Relaxed structures: CaY2Al9

In CaY2Al9, one Y atom in 8 was replaced by Sr or Lu. All runs used one cell of 48 atoms, in which the atoms and the lattice relaxed.

CaY2Al9 (R-3m), relaxed in r2SCAN+SOC:
{"group": "R-3m", "cell": {"a": 5.607, "c": 26.189}, "sites": [["Al", "3b", 0, 0, 0.5], ["Al", "6c", 0, 0, 0.3358], ["Al", "18h", 0.008, 0.504, 0.9158], ["Ca", "3a", 0, 0, 0], ["Y", "6c", 0, 0, 0.1424]]}

CaY2Al9 (R-3m), relaxed in HSE12:
{"group": "R-3m", "cell": {"a": 5.627, "c": 26.143}, "sites": [["Al", "3b", 0, 0, 0.5], ["Al", "6c", 0, 0, 0.3365], ["Al", "18h", 0.0094, 0.5047, 0.9154], ["Ca", "3a", 0, 0, 0], ["Y", "6c", 0, 0, 0.1424]]}

Sr substituting for Y in CaY2Al9 (R-3m), 1 in 8, relaxed in r2SCAN:
{"group": "R3m", "cell": {"a": 11.251, "c": 26.261}, "sites": [["Al", "3a", 0, 0, 0.1641], ["Al", "3a", 0, 0, 0.836], ["Al", "3a", 0, 0, 0.9995], ["Al", "9b", 0.0011, 0.5005, 0.1641], ["Al", "9b", 0.082, 0.1641, 0.2496], ["Al", "9b", 0.0845, 0.169, 0.0823], ["Al", "9b", 0.1615, 0.0807, 0.7494], ["Al", "9b", 0.1667, 0.3334, 0.1688], ["Al", "9b", 0.1689, 0.3379, 0.3333], ["Al", "9b", 0.1708, 0.0854, 0.9174], ["Al", "18c", 0.0043, 0.2518, 0.584], ["Al", "18c", 0.0801, 0.409, 0.0834], ["Ca", "3a", 0, 0, 0.5008], ["Ca", "9b", 0.1668, 0.3336, 0.8334], ["Sr", "3a", 0, 0, 0.3591], ["Y", "3a", 0, 0, 0.6423], ["Y", "9b", 0.0001, 0.5, 0.3574], ["Y", "9b", 0.0006, 0.5003, 0.6422]]}

Sr substituting for Y in CaY2Al9 (R-3m), 1 in 8, relaxed in PBEsol:
{"group": "R3m", "cell": {"a": 11.2, "c": 26.171}, "sites": [["Al", "3a", 0, 0, 0.3359], ["Al", "3a", 0, 0, 0.4995], ["Al", "3a", 0, 0, 0.6642], ["Al", "9b", 0.0003, 0.5001, 0.3355], ["Al", "9b", 0.001, 0.5005, 0.6642], ["Al", "9b", 0.0819, 0.1638, 0.7502], ["Al", "9b", 0.0846, 0.1691, 0.5819], ["Al", "9b", 0.1614, 0.0807, 0.2489], ["Al", "9b", 0.1687, 0.3373, 0.8334], ["Al", "9b", 0.1709, 0.0855, 0.4178], ["Al", "18c", 0.0043, 0.2517, 0.0844], ["Al", "18c", 0.0802, 0.4091, 0.5829], ["Ca", "3a", 0, 0, 0.0009], ["Ca", "9b", 0.1668, 0.3335, 0.3334], ["Sr", "3a", 0, 0, 0.8592], ["Y", "3a", 0, 0, 0.1423], ["Y", "9b", 0.0001, 0.5, 0.8574], ["Y", "9b", 0.0009, 0.5005, 0.1422]]}

Sr substituting for Y in CaY2Al9 (R-3m), 1 in 8, relaxed in r2SCAN+SOC:
{"group": "R3m", "cell": {"a": 11.251, "c": 26.258}, "sites": [["Al", "3a", 0, 0, 0.336], ["Al", "3a", 0, 0, 0.4995], ["Al", "3a", 0, 0, 0.6641], ["Al", "9b", 0.001, 0.5005, 0.6641], ["Al", "9b", 0.082, 0.1641, 0.7496], ["Al", "9b", 0.0845, 0.1691, 0.5823], ["Al", "9b", 0.1615, 0.0807, 0.2494], ["Al", "9b", 0.1667, 0.3334, 0.6688], ["Al", "9b", 0.1689, 0.3379, 0.8333], ["Al", "9b", 0.1708, 0.0854, 0.4174], ["Al", "18c", 0.0043, 0.2518, 0.084], ["Al", "18c", 0.0801, 0.4091, 0.5834], ["Ca", "3a", 0, 0, 0.0008], ["Ca", "9b", 0.1668, 0.3336, 0.3334], ["Sr", "3a", 0, 0, 0.8591], ["Y", "3a", 0, 0, 0.1423], ["Y", "9b", 0.0001, 0.5, 0.8574], ["Y", "9b", 0.0006, 0.5003, 0.1422]]}

Sr substituting for Y in CaY2Al9 (R-3m), 1 in 8, relaxed in HSE06:
{"group": "R3m", "cell": {"a": 11.301, "c": 26.245}, "sites": [["Al", "3a", 0, 0, 0.1637], ["Al", "3a", 0, 0, 0.8365], ["Al", "3a", 0, 0, 0.9994], ["Al", "9b", 0.0004, 0.5002, 0.836], ["Al", "9b", 0.0012, 0.5006, 0.1635], ["Al", "9b", 0.0817, 0.1633, 0.2501], ["Al", "9b", 0.0847, 0.1694, 0.082], ["Al", "9b", 0.1608, 0.0804, 0.749], ["Al", "9b", 0.1689, 0.3377, 0.3333], ["Al", "9b", 0.1715, 0.0858, 0.9177], ["Al", "18c", 0.0049, 0.252, 0.5843], ["Al", "18c", 0.0805, 0.4085, 0.083], ["Ca", "3a", 0, 0, 0.5006], ["Ca", "9b", 0.1668, 0.3336, 0.8334], ["Sr", "3a", 0, 0, 0.3594], ["Y", "3a", 0, 0, 0.6422], ["Y", "9b", 0.0002, 0.5001, 0.3574], ["Y", "9b", 0.0007, 0.5004, 0.6422]]}

Sr substituting for Y in CaY2Al9 (R-3m), 1 in 8, relaxed in HSE12:
{"group": "R3m", "cell": {"a": 11.294, "c": 26.205}, "sites": [["Al", "3a", 0, 0, 0.3367], ["Al", "3a", 0, 0, 0.4994], ["Al", "3a", 0, 0, 0.6636], ["Al", "9b", 0.0004, 0.5002, 0.3361], ["Al", "9b", 0.0013, 0.5006, 0.6634], ["Al", "9b", 0.0816, 0.1632, 0.7501], ["Al", "9b", 0.0847, 0.1694, 0.582], ["Al", "9b", 0.1607, 0.0804, 0.249], ["Al", "9b", 0.1689, 0.3377, 0.8333], ["Al", "9b", 0.1717, 0.0858, 0.4177], ["Al", "18c", 0.005, 0.2521, 0.0843], ["Al", "18c", 0.0806, 0.4085, 0.583], ["Ca", "3a", 0, 0, 0.0005], ["Ca", "9b", 0.1668, 0.3336, 0.3335], ["Sr", "3a", 0, 0, 0.8594], ["Y", "3a", 0, 0, 0.1423], ["Y", "9b", 0.0002, 0.5001, 0.8574], ["Y", "9b", 0.0006, 0.5003, 0.1422]]}

Lu substituting for Y in CaY2Al9 (R-3m), 1 in 8, relaxed in r2SCAN:
{"group": "R3m", "cell": {"a": 11.194, "c": 26.183}, "sites": [["Al", "3a", 0, 0, 0.0001], ["Al", "3a", 0, 0, 0.1643], ["Al", "3a", 0, 0, 0.8359], ["Al", "9b", 0.0001, 0.5001, 0.1642], ["Al", "9b", 0.0008, 0.5004, 0], ["Al", "9b", 0.0812, 0.1623, 0.2512], ["Al", "9b", 0.0856, 0.1712, 0.0825], ["Al", "9b", 0.163, 0.0815, 0.7492], ["Al", "9b", 0.1668, 0.3336, 0.169], ["Al", "9b", 0.1706, 0.0853, 0.9176], ["Al", "18c", 0.0039, 0.2521, 0.5842], ["Al", "18c", 0.0872, 0.4168, 0.0822], ["Ca", "3a", 0, 0, 0.499], ["Ca", "9b", 0.1667, 0.3333, 0.8336], ["Lu", "3a", 0, 0, 0.357], ["Y", "3a", 0, 0, 0.6423], ["Y", "9b", 0, 0.5, 0.3578], ["Y", "9b", 0.1673, 0.3346, 0.9759]]}

Lu substituting for Y in CaY2Al9 (R-3m), 1 in 8, relaxed in PBEsol:
{"group": "R3m", "cell": {"a": 11.146, "c": 26.099}, "sites": [["Al", "3a", 0, 0, 0.0001], ["Al", "3a", 0, 0, 0.1643], ["Al", "3a", 0, 0, 0.8359], ["Al", "9b", 0.0001, 0.5, 0.1642], ["Al", "9b", 0.0005, 0.5002, 0], ["Al", "9b", 0.0812, 0.1623, 0.2516], ["Al", "9b", 0.0856, 0.1713, 0.0821], ["Al", "9b", 0.1628, 0.0814, 0.7487], ["Al", "9b", 0.1668, 0.3336, 0.169], ["Al", "9b", 0.1706, 0.0853, 0.9181], ["Al", "18c", 0.004, 0.2521, 0.5846], ["Al", "18c", 0.087, 0.4166, 0.0818], ["Ca", "3a", 0, 0, 0.4991], ["Ca", "9b", 0.1667, 0.3334, 0.8336], ["Lu", "3a", 0, 0, 0.357], ["Y", "3a", 0, 0, 0.6423], ["Y", "9b", 0, 0.5, 0.3577], ["Y", "9b", 0.1673, 0.3346, 0.9759]]}

Lu substituting for Y in CaY2Al9 (R-3m), 1 in 8, relaxed in r2SCAN+SOC:
{"group": "R3m", "cell": {"a": 11.194, "c": 26.173}, "sites": [["Al", "3a", 0, 0, 0.0001], ["Al", "3a", 0, 0, 0.1643], ["Al", "3a", 0, 0, 0.8359], ["Al", "9b", 0.0002, 0.5001, 0.1642], ["Al", "9b", 0.0008, 0.5004, 0], ["Al", "9b", 0.0811, 0.1623, 0.2512], ["Al", "9b", 0.0856, 0.1713, 0.0825], ["Al", "9b", 0.163, 0.0815, 0.7492], ["Al", "9b", 0.1668, 0.3336, 0.169], ["Al", "9b", 0.1706, 0.0853, 0.9176], ["Al", "18c", 0.0039, 0.2521, 0.5842], ["Al", "18c", 0.0873, 0.4169, 0.0822], ["Ca", "3a", 0, 0, 0.499], ["Ca", "9b", 0.1667, 0.3333, 0.8337], ["Lu", "3a", 0, 0, 0.357], ["Y", "3a", 0, 0, 0.6423], ["Y", "9b", 0, 0.5, 0.3578], ["Y", "9b", 0.1673, 0.3346, 0.9759]]}

Lu substituting for Y in CaY2Al9 (R-3m), 1 in 8, relaxed in HSE06:
{"group": "R3m", "cell": {"a": 11.247, "c": 26.176}, "sites": [["Al", "3a", 0, 0, 0.0001], ["Al", "3a", 0, 0, 0.1636], ["Al", "3a", 0, 0, 0.8366], ["Al", "9b", 0.0001, 0.5, 0.1636], ["Al", "9b", 0.0002, 0.5001, 0], ["Al", "9b", 0.0809, 0.1619, 0.2514], ["Al", "9b", 0.0859, 0.1718, 0.0821], ["Al", "9b", 0.1622, 0.0811, 0.7489], ["Al", "9b", 0.1668, 0.3335, 0.1696], ["Al", "9b", 0.1712, 0.0856, 0.918], ["Al", "18c", 0.0045, 0.2524, 0.5845], ["Al", "18c", 0.0869, 0.416, 0.0819], ["Ca", "3a", 0, 0, 0.4993], ["Ca", "9b", 0.1667, 0.3333, 0.8336], ["Lu", "3a", 0, 0, 0.3571], ["Y", "3a", 0, 0, 0.6423], ["Y", "9b", 0, 0.5, 0.3578], ["Y", "9b", 0.1672, 0.3345, 0.9758]]}

Lu substituting for Y in CaY2Al9 (R-3m), 1 in 8, relaxed in HSE12:
{"group": "R3m", "cell": {"a": 11.24, "c": 26.14}, "sites": [["Al", "3a", 0, 0, 0.0001], ["Al", "3a", 0, 0, 0.1635], ["Al", "3a", 0, 0, 0.8367], ["Al", "9b", 0.0001, 0.5, 0.1634], ["Al", "9b", 0.0001, 0.5001, 0], ["Al", "9b", 0.0809, 0.1618, 0.2514], ["Al", "9b", 0.0859, 0.1719, 0.0821], ["Al", "9b", 0.1621, 0.081, 0.7489], ["Al", "9b", 0.1668, 0.3335, 0.1697], ["Al", "9b", 0.1713, 0.0857, 0.918], ["Al", "18c", 0.0046, 0.2524, 0.5845], ["Al", "18c", 0.0869, 0.4159, 0.0819], ["Ca", "3a", 0, 0, 0.4993], ["Ca", "9b", 0, 0.5, 0.5003], ["Lu", "3a", 0, 0, 0.3571], ["Y", "3a", 0, 0, 0.6423], ["Y", "9b", 0.1667, 0.3333, 0.6911], ["Y", "9b", 0.1672, 0.3344, 0.9758]]}
